Computed properties of Cu2PdSn (P21/m)

The starting structure is that of Cu3Sn (Pmmn), with 1/3 of the Cu replaced by Pd in one ordered arrangement.

How was it computed?
We optimised the atoms and lattice with plane-wave r2SCAN in VASP, keeping the symmetry. For comparison we relaxed it with PBEsol (Quantum ESPRESSO) and the machine-learned potential MACE-MPA-0.

Computing times, on virtual CPUs of a shared Intel Xeon server
Method | k-points | One run
r2SCAN (VASP) | 8×9×7 | not given
r2SCAN (GPAW) | 8×9×7 | 6.8 min on 8 CPUs
PBEsol (Quantum ESPRESSO) | 8×9×7 | not given
MACE-MPA-0 | n/a | under 1 s on 1 CPU
One run is the wall time to compute the 8-atom cell from scratch, at fixed geometry with those k-points, plus any analysis of its bands, orbitals and charges, which differs between methods.

The density of states is a broadened average over interpolated bands, and can be 20% or more from the value at the Fermi level itself.

What does the calculation predict?
Method | Formation energy (eV/atom) | Volume per atom (Å³) | Bulk modulus (GPa) | Density of states at E_F (states/eV per atom)
r2SCAN | −0.178 | 14.77 | n/a | 0.34
PBEsol | −0.223 | 14.47 | n/a | 0.35
MACE-MPA-0 | −0.204 | 15.14 | 114 | n/a

It has no band gap in r2SCAN.

What is known of its stability?
At 0 K, MACE-MPA-0 finds no imaginary vibration in a supercell of 64 atoms.

Where are the atoms?
{"space_group": "P21/m (No. 11)", "abc_angstrom": [4.799, 4.45, 5.535], "angles": [90, 91.27, 90], "sites": [["Cu", "2e", 0.303, 0.75, 0.241], ["Cu", "2e", 0.1535, 0.25, 0.0015], ["Pd", "2e", 0.1908, 0.25, 0.5003], ["Sn", "2e", 0.671, 0.25, 0.2436]]}